Relaxed structures: Al3PAs2

In Al3PAs2, one Al atom in 15 (next to 2 As and 2 P) was replaced by Zn or Ge. All runs used one cell of 30 atoms, in which the atoms and the lattice relaxed.

Zn substituting for Al (next to 2 As and 2 P) in Al3PAs2 (I-4m2), 1 in 15, relaxed in r2SCAN (VASP):
30
Lattice="-3.9805 7.9203 0 -7.9456 -3.9525 0 5.963 -1.9839 8.3952" pbc="T T T"
As -7.942 -1.968 1.443
As -3.969 -1.982 1.43
As -7.956 1.98 1.443
As -3.976 1.982 1.435
As -3.982 5.947 1.43
Al -5.949 -1.96 2.874
Al -1.986 -1.978 2.864
Al -5.962 1.969 2.872
Al -1.989 1.995 2.872
Al -2.002 5.925 2.874
P -5.946 0.004 4.203
P -1.972 0.005 4.202
P 1.987 -0.002 4.201
P -5.98 3.96 4.202
P -2.005 3.96 4.203
Al -3.979 -3.967 5.546
Al -3.973 0.008 5.511
Al 0.008 0.012 5.546
Al -3.979 3.956 5.511
Zn -0.003 3.959 5.487
As -3.973 -1.967 6.966
As 0.002 -1.989 6.966
As 3.973 -1.991 6.967
As -3.976 1.982 6.968
As 0.002 1.988 6.967
Al -1.986 -1.978 8.394
Al 2 -1.982 8.386
Al 5.949 -1.977 8.383
Al -1.974 1.974 8.383
Al 1.975 1.979 8.386

Zn substituting for Al (next to 2 As and 2 P) in Al3PAs2 (I-4m2), 1 in 15, relaxed in PBEsol (GPAW):
30
Lattice="-3.9844 7.93 0 -7.9519 -3.9565 0 5.9682 -1.9867 8.3951" pbc="T T T"
Al -7.955 0.007 0
As -7.948 -1.971 1.445
As -3.973 -1.984 1.43
As -7.962 1.984 1.445
As -3.979 1.985 1.437
As -3.986 5.954 1.43
Al -5.953 -1.96 2.879
Al -1.987 -1.98 2.867
Al -5.967 1.97 2.877
Al -1.991 2 2.877
Al -2.005 5.93 2.879
P -5.964 0.005 4.212
P -1.973 0.005 4.202
P 1.989 -0.002 4.201
P -5.986 3.965 4.202
P -1.995 3.966 4.212
Al -3.983 -3.973 5.547
Al -3.978 0.009 5.507
Al 0.009 0.013 5.547
Al -3.981 3.961 5.507
Zn -0.003 3.963 5.484
As -3.978 -1.968 6.965
As 0.003 -1.992 6.965
As 3.976 -2.01 6.953
As -3.979 1.985 6.968
As 0.001 2.006 6.953
Al 2.006 -1.983 8.384
Al 5.95 -1.979 8.381
Al -1.972 1.975 8.381
Al 1.972 1.979 8.384

Zn substituting for Al (next to 2 As and 2 P) in Al3PAs2 (I-4m2), 1 in 15, relaxed in mBEEF (VASP):
30
Lattice="-3.9864 7.8893 0 -7.9319 -3.9241 0 5.9591 -1.9826 8.4277" pbc="T T T"
As -3.962 -1.969 1.437
As -3.974 1.978 1.446
As -3.987 5.926 1.437
As -7.931 -1.947 1.451
As -7.95 1.98 1.451
Al -1.981 -1.966 2.874
Al -5.936 -1.943 2.878
Al -5.957 1.967 2.88
Al -1.991 1.99 2.88
Al -2.012 5.9 2.878
P -5.929 0.009 4.213
P -1.969 0.008 4.219
P 1.985 -0.004 4.214
P -5.98 3.949 4.219
P -2.019 3.948 4.213
Al -3.967 0.011 5.529
Al -3.981 3.946 5.529
Zn -0.008 3.941 5.502
Al -3.972 -3.948 5.555
Al 0.01 0.016 5.555
As -3.966 -1.959 6.995
As 0.004 -1.974 6.995
As 3.968 -1.979 7.015
As -3.974 1.978 6.997
As 0.002 1.971 7.015
Al -1.981 -1.966 8.423
Al 1.994 -1.973 8.422
Al 5.95 -1.977 8.418
Al -1.98 1.968 8.418
Al 1.976 1.965 8.422

Ge substituting for Al (next to 2 As and 2 P) in Al3PAs2 (I-4m2), 1 in 15, relaxed in r2SCAN (VASP):
30
Lattice="-3.9865 7.9255 0 -7.9736 -3.9631 0 5.9801 -1.9812 8.4088" pbc="T T T"
Al -4.005 -0.007 0.001
Al -11.948 3.963 0.008
Al -7.986 3.962 0.008
Al -3.968 3.97 0.001
As -7.971 -1.976 1.443
As -3.983 -1.983 1.436
As -7.976 1.975 1.443
As -3.987 1.981 1.426
As -3.991 5.946 1.436
Al -5.971 -1.984 2.863
Al -1.993 -1.981 2.868
Al -5.974 1.991 2.859
Al -2 1.971 2.859
Al -2.002 5.947 2.863
P -5.906 0.004 4.181
P -1.977 -0.001 4.205
P 1.993 0 4.203
P -5.997 3.963 4.205
P -2.067 3.959 4.181
Al -3.996 -3.953 5.526
Al -3.958 0.002 5.542
Al 0.009 -0.01 5.526
Al -4.016 3.96 5.542
Ge 0 3.963 5.53
As -3.981 -1.981 6.976
As -0.006 -1.982 6.976
As 3.985 -1.942 7.01
As 0.001 1.943 7.01
As -3.987 1.981 6.98
Al -1.993 -1.981 8.408

Ge substituting for Al (next to 2 As and 2 P) in Al3PAs2 (I-4m2), 1 in 15, relaxed in PBEsol (GPAW):
30
Lattice="-3.9762 7.9358 0 -7.9623 -3.9728 0 5.9693 -1.9815 8.4221" pbc="T T T"
Al -4 -0.006 0.005
Al -11.922 3.958 0.009
Al -7.975 3.97 0.009
Al -3.958 3.971 0.005
As -7.963 -1.985 1.437
As -3.981 -1.984 1.443
As -7.957 1.977 1.437
As -3.979 1.982 1.437
As -3.977 5.949 1.443
Al -5.975 -1.993 2.871
Al -1.991 -1.985 2.876
Al -5.969 1.994 2.872
Al -1.989 1.971 2.872
Al -1.984 5.958 2.871
P -5.935 0.001 4.196
P -1.986 -0.003 4.21
P 1.99 0.001 4.206
P -5.972 3.968 4.21
P -2.023 3.964 4.196
Al -3.986 -3.961 5.526
Al -3.966 -0.002 5.549
Al 0.004 -0.009 5.526
Al -3.993 3.967 5.549
Ge 0.002 3.969 5.555
As -3.978 -1.991 6.982
As -0.004 -1.98 6.982
As 3.978 -1.946 7.013
As 0.002 1.948 7.013
As -3.979 1.982 6.983
Al -1.991 -1.985 8.416

Ge substituting for Al (next to 2 As and 2 P) in Al3PAs2 (I-4m2), 1 in 15, relaxed in mBEEF (VASP):
30
Lattice="-3.9848 7.9191 0 -7.9708 -3.9602 0 5.9778 -1.9795 8.4055" pbc="T T T"
Al -7.96 -3.957 0.009
Al -7.971 0 0.001
Al -4.003 -0.007 0.001
Al -7.981 3.956 0.009
Al -3.967 3.966 0.001
As -7.966 -1.974 1.446
As -3.979 -1.983 1.434
As -7.975 1.973 1.446
As -3.985 1.98 1.424
As -3.991 5.942 1.434
Al -5.964 -1.981 2.862
Al -1.993 -1.98 2.868
Al -5.969 1.988 2.858
Al -2.002 1.971 2.858
Al -2.006 5.94 2.862
P -5.89 0.004 4.175
P -1.97 0 4.204
P 1.993 0 4.202
P -6 3.959 4.204
P -2.08 3.955 4.175
Al -3.996 -3.95 5.527
Al -3.951 0.003 5.537
Al 0.011 -0.01 5.527
Al -4.02 3.956 5.537
Ge 0 3.96 5.522
As -3.979 -1.977 6.973
As -0.006 -1.983 6.973
As 3.983 -1.939 7.01
As 0.002 1.939 7.01
As -3.985 1.98 6.978
